Relaxed structures: RuNi2Si6

The amount of Fe in RuNi2Si6 was varied, by putting it in place of one Ni atom in cells of 36 and 18 atoms. In each cell the atoms and the lattice relaxed.

RuNi2Si6 (P-3m1), relaxed in PBEsol (VASP):
{"group": "P-3m1", "cell": {"a": 3.845, "c": 9.557}, "sites": [["Ni", "2d", "1/3", "2/3", 0.1584], ["Ru", "1b", 0, 0, 0.5], ["Si", "2c", 0, 0, 0.2455], ["Si", "2d", "1/3", "2/3", 0.4052], ["Si", "2d", "1/3", "2/3", 0.916]]}

Fe substituting for Ni in RuNi2Si6 (P-3m1), 12.5% Fe, relaxed in PBEsol (VASP):
{"group": "P3m1", "cell": {"a": 7.633, "c": 9.642}, "sites": [["Fe", "1a", 0, 0, 0.8488], ["Ni", "1b", "1/3", "2/3", 0.163], ["Ni", "3d", 0.0037, 0.5018, 0.8391], ["Ni", "3d", 0.3397, 0.1698, 0.1573], ["Ru", "1c", "2/3", "1/3", 0.5082], ["Ru", "3d", 0.1584, 0.3169, 0.4958], ["Si", "1a", 0, 0, 0.0827], ["Si", "1a", 0, 0, 0.6192], ["Si", "1b", "1/3", "2/3", 0.4141], ["Si", "1b", "1/3", "2/3", 0.9187], ["Si", "1c", "2/3", "1/3", 0.2489], ["Si", "1c", "2/3", "1/3", 0.7579], ["Si", "3d", 0.0015, 0.5007, 0.0786], ["Si", "3d", 0.0071, 0.5036, 0.5954], ["Si", "3d", 0.1641, 0.3282, 0.7559], ["Si", "3d", 0.1658, 0.3316, 0.2432], ["Si", "3d", 0.3302, 0.1651, 0.9165], ["Si", "3d", 0.3441, 0.172, 0.3978]]}

Fe substituting for Ni in RuNi2Si6 (P-3m1), 25% Fe, relaxed in PBEsol (VASP):
18
Lattice="0 3.3101 1.9111 0 -3.3101 1.9111 19.2106 0 0" pbc="T T T"
Si 2.338 0 0
Ru 4.752 0 0
Si 7.295 0 0
Si 11.941 0 0
Ru 14.404 0 0
Si 16.837 0 0
Ni 1.499 -1.103 1.911
Si 3.87 -1.103 1.911
Si 8.783 -1.103 1.911
Ni 11.165 -1.103 1.911
Si 13.482 -1.103 1.911
Si 18.396 -1.103 1.911
Si 0.783 1.103 1.911
Si 5.863 1.103 1.911
Fe 8.112 1.103 1.911
Si 10.373 1.103 1.911
Si 15.32 1.103 1.911
Ni 17.68 1.103 1.911
